Relaxed structures: ScInGa2O6

Biaxial strain was applied to ScInGa2O6 in the (0001) plane. Positive strain is tensile. The atoms and the rest of the lattice relaxed, so that the only stress is the imposed one.

ScInGa2O6 (R3), relaxed in PBE (VASP):
{"group": "R3", "cell": {"a": 5.253, "c": 14.22}, "sites": [["Ga", "3a", 0, 0, 0.3503], ["Ga", "3a", 0, 0, 0.6479], ["In", "3a", 0, 0, 0.1374], ["O", "9b", 0.0093, 0.6987, 0.2549], ["O", "9b", 0.0522, 0.3567, 0.4137], ["Sc", "3a", 0, 0, 0.8585]]}

ScInGa2O6 (R3), -1.5% biaxial strain in the (0001) plane, relaxed in PBE (VASP):
{"group": "R3", "cell": {"a": 5.174, "c": 14.398}, "sites": [["Ga", "3a", 0, 0, 0.3508], ["Ga", "3a", 0, 0, 0.6509], ["In", "3a", 0, 0, 0.8618], ["O", "9b", 0.0224, 0.3857, 0.9198], ["O", "9b", 0.0316, 0.6762, 0.4117], ["Sc", "3a", 0, 0, 0.142]]}

ScInGa2O6 (R3), -0.75% biaxial strain in the (0001) plane, relaxed in PBE (VASP):
{"group": "R3", "cell": {"a": 5.214, "c": 14.308}, "sites": [["Ga", "3a", 0, 0, 0.3514], ["Ga", "3a", 0, 0, 0.6503], ["In", "3a", 0, 0, 0.8622], ["O", "9b", 0.0229, 0.3857, 0.9197], ["O", "9b", 0.0318, 0.6761, 0.4117], ["Sc", "3a", 0, 0, 0.1417]]}

ScInGa2O6 (R3), +0.75% biaxial strain in the (0001) plane, relaxed in PBE (VASP):
{"group": "R3", "cell": {"a": 5.292, "c": 14.134}, "sites": [["Ga", "3a", 0, 0, 0.3509], ["Ga", "3a", 0, 0, 0.6472], ["In", "3a", 0, 0, 0.1371], ["O", "9b", 0.0092, 0.6988, 0.2548], ["O", "9b", 0.0521, 0.3571, 0.4138], ["Sc", "3a", 0, 0, 0.8588]]}

ScInGa2O6 (R3), +1.5% biaxial strain in the (0001) plane, relaxed in PBE (VASP):
{"group": "R3", "cell": {"a": 5.332, "c": 14.049}, "sites": [["Ga", "3a", 0, 0, 0.3534], ["Ga", "3a", 0, 0, 0.6485], ["In", "3a", 0, 0, 0.8632], ["O", "9b", 0.0241, 0.3852, 0.9194], ["O", "9b", 0.0322, 0.6758, 0.4119], ["Sc", "3a", 0, 0, 0.141]]}

ScInGa2O6 (R3), +1.5% biaxial strain in the (0001) plane, other dimensions held, relaxed in PBE (VASP):
{"group": "R3", "cell": {"a": 5.332, "c": 14.22}, "sites": [["Ga", "3a", 0, 0, 0.3527], ["Ga", "3a", 0, 0, 0.649], ["In", "3a", 0, 0, 0.8627], ["O", "9b", 0.024, 0.3851, 0.9196], ["O", "9b", 0.0318, 0.6755, 0.4118], ["Sc", "3a", 0, 0, 0.1413]]}
